Relaxed structures: CaAuAgIn

Films of CaAuAgIn with (110) faces were cut to different thicknesses. Each has the bulk's composition, and bare surfaces. The in-plane lattice was held at the bulk's, and all atoms relaxed.

CaAuAgIn (F-43m), relaxed in SG4 (VASP):
{"group": "F-43m", "cell": {"a": 6.913}, "sites": [["Ag", "4c", 0.25, 0.25, 0.25], ["Au", "4d", 0.25, 0.25, 0.75], ["Ca", "4a", 0, 0, 0], ["In", "4b", 0, 0, 0.5]]}

The (110) surface of CaAuAgIn (F-43m), 4.9 Å film, relaxed in r2SCAN (our DFT code):
8
Lattice="6.9813 0 0 0 4.9365 0 0 0 15.4426" pbc="T T F"
Ca 3.403 2.468 6.228
Ag 5.525 0 6.529
Au 1.512 0 6.703
In 0.031 2.468 6.775
In 3.522 0 8.667
Au 5.003 2.468 8.74
Ag 2.035 2.468 8.914
Ca 6.894 0 9.215

The (110) surface of CaAuAgIn (F-43m), 4.9 Å film, relaxed in PBEsol (our DFT code):
8
Lattice="6.9089 0 0 0 4.8853 0 0 0 15.4426" pbc="T T F"
Ca 3.378 2.443 6.217
Ag 5.459 0 6.578
Au 1.498 0 6.718
In 0.029 2.443 6.756
In 3.483 0 8.686
Au 4.952 2.443 8.725
Ag 2.005 2.443 8.864
Ca 6.832 0 9.226

The (110) surface of CaAuAgIn (F-43m), 4.9 Å film, relaxed in SG4 (VASP):
8
Lattice="6.9131 0 0 0 4.8883 0 0 0 15.4426" pbc="T T F"
Ca 3.378 2.444 6.204
Ag 5.47 0 6.574
Au 1.492 0 6.719
In 0.031 2.444 6.77
In 3.487 0 8.673
Au 4.948 2.444 8.724
Ag 2.013 2.444 8.869
Ca 6.834 0 9.239

The (110) surface of CaAuAgIn (F-43m), 7.3 Å film, relaxed in r2SCAN (our DFT code):
12
Lattice="6.9813 0 0 0 4.9365 0 0 0 17.8853" pbc="T T F"
Ag 5.725 0 6.025
Ca 3.504 2.468 6.337
In 6.973 2.468 6.562
Au 1.638 0 6.724
In 3.39 0 8.943
Ca 6.66 0 8.943
Ag 1.692 2.468 8.943
Au 4.939 2.468 8.943
Au 1.638 0 11.161
In 6.973 2.468 11.324
Ca 3.504 2.468 11.548
Ag 5.725 0 11.86

The (110) surface of CaAuAgIn (F-43m), 7.3 Å film, relaxed in PBEsol (our DFT code):
12
Lattice="6.9089 0 0 0 4.8853 0 0 0 17.8853" pbc="T T F"
Ag 5.572 0 6.171
Ca 3.461 2.443 6.343
In 6.903 2.443 6.601
Au 1.618 0 6.723
In 3.393 0 8.943
Ca 6.655 0 8.943
Ag 1.741 2.443 8.943
Au 4.92 2.443 8.943
Au 1.618 0 11.163
In 6.903 2.443 11.284
Ca 3.461 2.443 11.542
Ag 5.572 0 11.714

The (110) surface of CaAuAgIn (F-43m), 7.3 Å film, relaxed in SG4 (VASP):
12
Lattice="6.9131 0 0 0 4.8883 0 0 0 17.8853" pbc="T T F"
Ag 5.571 0 6.174
Ca 3.462 2.444 6.335
In 6.91 2.444 6.609
Au 1.611 0 6.718
In 3.397 0 8.943
Ca 6.662 0 8.943
Ag 1.757 2.444 8.943
Au 4.922 2.444 8.943
Au 1.611 0 11.167
In 6.91 2.444 11.276
Ca 3.462 2.444 11.55
Ag 5.571 0 11.712

The (110) surface of CaAuAgIn (F-43m), 9.8 Å film, relaxed in r2SCAN (our DFT code):
16
Lattice="6.9813 0 0 0 4.9365 0 0 0 20.3279" pbc="T T F"
Ca 3.436 2.468 5.994
In 0.005 2.468 6.306
Ag 5.51 0 6.528
Au 1.55 0 6.658
Ag 1.843 2.468 8.536
Au 5.083 2.468 8.464
In 3.53 0 8.738
Ca 6.968 0 9.222
Ca 3.477 2.468 11.106
In 0.04 2.468 11.59
Ag 5.333 0 11.792
Au 1.592 0 11.864
Au 5.04 2.468 13.67
Ag 2.019 2.468 13.8
In 3.496 0 14.022
Ca 6.927 0 14.334

The (110) surface of CaAuAgIn (F-43m), 9.8 Å film, relaxed in PBEsol (our DFT code):
16
Lattice="6.9089 0 0 0 4.8853 0 0 0 20.3279" pbc="T T F"
Ca 3.408 2.443 6.042
In 0.009 2.443 6.375
Ag 5.426 0 6.589
Au 1.546 0 6.691
Au 5.026 2.443 8.518
Ag 1.842 2.443 8.578
In 3.482 0 8.823
Ca 6.898 0 9.2
Ca 3.444 2.443 11.128
In 0.027 2.443 11.505
Ag 5.296 0 11.75
Au 1.571 0 11.81
Au 5 2.443 13.637
Ag 1.972 2.443 13.739
In 3.463 0 13.953
Ca 6.862 0 14.286

The (110) surface of CaAuAgIn (F-43m), 9.8 Å film, relaxed in SG4 (VASP):
16
Lattice="6.9131 0 0 0 4.8883 0 0 0 20.3279" pbc="T T F"
Ca 3.409 2.444 6.019
In 0.01 2.444 6.383
Ag 5.433 0 6.582
Au 1.54 0 6.678
Au 5.02 2.444 8.51
Ag 1.855 2.444 8.568
In 3.483 0 8.81
Ca 6.903 0 9.199
Ca 3.446 2.444 11.129
In 0.026 2.444 11.518
Au 1.563 0 11.818
Ag 5.311 0 11.76
Au 4.996 2.444 13.65
Ag 1.977 2.444 13.746
In 3.467 0 13.945
Ca 6.866 0 14.309
